Relaxed structures: Li3N

In strained Li3N, one N atom in 8 was replaced by C or Se. All runs used one cell of 32 atoms, in which the atoms and the lattice normal to the strained plane relaxed.

C substituting for N in Li3N (P6/mmm), under +1% of biaxial strain in the (0001) plane, 1 in 8, spin-polarized, relaxed in PBE:
{"group": "P6/mmm", "cell": {"a": 7.341, "c": 7.813}, "sites": [["C", "1a", 0, 0, 0], ["Li", "2c", "1/3", "2/3", 0], ["Li", "2d", "1/3", "2/3", 0.5], ["Li", "2e", 0, 0, 0.2597], ["Li", "6i", 0, 0.5, 0.2508], ["Li", "6l", 0.1702, 0.3404, 0], ["Li", "6m", 0.1666, 0.3333, 0.5], ["N", "1b", 0, 0, 0.5], ["N", "3f", 0, 0.5, 0], ["N", "3g", 0, 0.5, 0.5]]}

Se substituting for N in Li3N (P6/mmm), under +1% of biaxial strain in the (0001) plane, 1 in 8, relaxed in PBE:
{"group": "P3m1", "cell": {"a": 7.341, "c": 8.081}, "sites": [["Li", "1a", 0, 0, 0.0727], ["Li", "1a", 0, 0, 0.5131], ["Li", "1b", "1/3", "2/3", 0.2815], ["Li", "1b", "1/3", "2/3", 0.7235], ["Li", "1c", "2/3", "1/3", 0.4872], ["Li", "1c", "2/3", "1/3", 0.926], ["Li", "3d", 0.1473, 0.2945, 0.9617], ["Li", "3d", 0.1657, 0.3315, 0.4854], ["Li", "3d", 0.3256, 0.1628, 0.7468], ["Li", "3d", 0.3391, 0.1695, 0.2556], ["Li", "3d", 0.5012, 0.0024, 0.5188], ["Li", "3d", 0.5201, 0.0402, 0.0411], ["N", "1b", "1/3", "2/3", 0.5025], ["N", "3d", 0.3331, 0.1666, 0.0009], ["N", "3d", 0.3332, 0.1666, 0.5012], ["Se", "1b", "1/3", "2/3", 0.0027]]}
